Magnetic moments of LiEuP (Pnma)

The starting structure is Materials Project mp-1211143.

Method
VASP relaxed the atoms and the lattice in PBE+U, with PBE PAW potentials (Li_sv, P, Eu), a 520 eV cutoff, Gaussian smearing of 0.1 eV, U = 6 eV on Eu f and 4×6×4 k-points along the computed cell's own vectors. The spins are collinear and spin–orbit coupling is left out, so no moment has an orbital part. An atom's moment is the part within a sphere round it, so the atoms' moments needn't add up to the cell's. In a test, a search of spin orders like the one below ended with antiparallel spins for three in four known antiferromagnets, and with parallel ones for seven in eight ferromagnets.

Computing times, on virtual CPUs of a shared Intel Xeon server
Method | k-points | Work | Runs | Total CPU time
PBE+U (VASP) | 4×6×4 | 1 cell of 12 atoms, relaxed | 7 | 20 h
A total includes any relaxation, mostly from another method's geometry, and further runs for band edges, spin states, other properties or references, whose cells and meshes can differ.

The PBE+U formation energy is against the pure elements, each relaxed by the same method, and has no fitted corrections. In a test on known compounds, such values lay typically 0.05 eV per atom from measured enthalpies, and over 0.18 in one case of ten. It doesn't show whether the crystal is stable against other compounds.

Structure
The crystal is orthorhombic, Pnma (No. 62), with a = 7.360 Å, b = 4.351 Å, c = 7.917 Å. These and the sites are of the conventional cell, and the computed one has 12 atoms.

Element | Site | Position | Spin moment in PBE+U (μB)
Li | 4c | 0.1478, 1/4, 0.0677 | 0.00
P | 4c | 0.2765, 1/4, 0.4014 | −0.06
Eu | 4c | 0.0127, 1/4, 0.6985 | 6.73

Results
Net spin moment of the 12-atom cell: PBE+U gives 28.00 μB
Formation energy: PBE+U gives −1.006 eV/atom
Volume: PBE+U gives 21.13 Å³ per atom

In PBE+U the state given has parallel spins, and a gap at the computed k-points. Its spins started with sizes of 7 μB on Eu. The crystal was first relaxed from a start with parallel spins, and two other patterns of signs were then tried at that geometry. The first state is the one given. The nearest other had antiparallel spins that cancel, and lay 2 meV per atom of Eu above it. So small a difference leaves the true order open. The relaxation kept the symmetry of the atoms and their starting spins. Any distortions of under 0.02 Å were then averaged out.